ZrTi3Ta4Si4 (I4mm)

This crystal was built from ZrTaSi (P4/nmm) by replacing 75% of the Zr by Ti in an ordered pattern.

Structure relaxed by r2SCAN in our DFT code. Relaxed separately: the hybrid HSE06 (our DFT code), PBEsol (our DFT code) and the machine-learned potential PET-OMat-S.

Computing times, on virtual CPUs of a shared AMD EPYC server
Method | k-points | One run
r2SCAN (our DFT code) | 7×7×7 | 85 s on 1 CPU
PBEsol (our DFT code) | 7×7×7 | 58 s on 1 CPU
r2SCAN-L (VASP) | 7×7×7 | not given
r2SCAN+SOC (our DFT code) | 7×7×7 | 1.7 min on 2 CPUs
HSE06 (our DFT code) | 7×7×7 | 66 s on 12 CPUs
PET-OMat-S | n/a | under 1 s on 1 CPU
PBEsol+DMFT (w2dynamics) | 8×8×8 | not given
One run is the wall time to compute the 12-atom cell from scratch, at fixed geometry with those k-points, plus any analysis of its bands, orbitals and charges, which differs between methods. DMFT's k-points and times are for primitive cells, which can have fewer atoms, and one run covers its bands and all the iterations of its loop.

HSE06 tends to make a metal's bands too wide and its moments too large, so a GGA is often nearer to measurement. The density of states is a broadened average over interpolated bands, and can be 20% or more from the value at the Fermi level itself.

The crystal is tetragonal (I4mm). Its primitive cell in extended XYZ format, in Å:
12
Lattice="-3.7613 3.7613 0 -3.7613 -3.7613 0 3.7613 0 7.1884" pbc="T T T"
Si 1.881 0 5.241
Si -1.881 0 5.241
Si -3.761 -1.881 1.978
Si -3.761 1.881 1.912
Ti -5.642 0 2.585
Ti -1.881 0 2.585
Ti 0 1.881 4.604
Zr 0 -1.881 4.568
Ta 0 0.001 0.01
Ta -3.761 -0.001 0.01
Ta -1.882 -1.881 0.01
Ta -1.879 1.881 0.01

Property | r2SCAN | HSE06 | PBEsol | PET-OMat-S
Formation energy (eV/atom) | −0.589 | −0.623 | −0.595 | −0.536
Volume per atom (Å³) | 16.95 | 16.85 | 16.63 | 17.17
Density of states within 0.4 eV of E_F (states/eV per atom) | 0.49 | 0.37 | 0.53 | n/a

It has no band gap in r2SCAN, and the states at the Fermi level are mainly Ti d and Ta d. It has none in HSE06 either. Dynamical mean-field theory (PBEsol+DMFT in w2dynamics; U = 3.7 eV and J = 0.57 eV on Ti d) describes the paramagnet at 600 K. Such results depend on U and J. The paramagnet is a Fermi liquid. It has a mass enhancement of 1.1 and no large unscreened d moment.

At 0 K, r2SCAN finds no imaginary vibration at the zone centre, though PBEsol finds almost no stiffness against one strain. Its r2SCAN energy of mixing from ZrTaSi and TiTaSi in the P4/nmm structure is +14 meV/atom.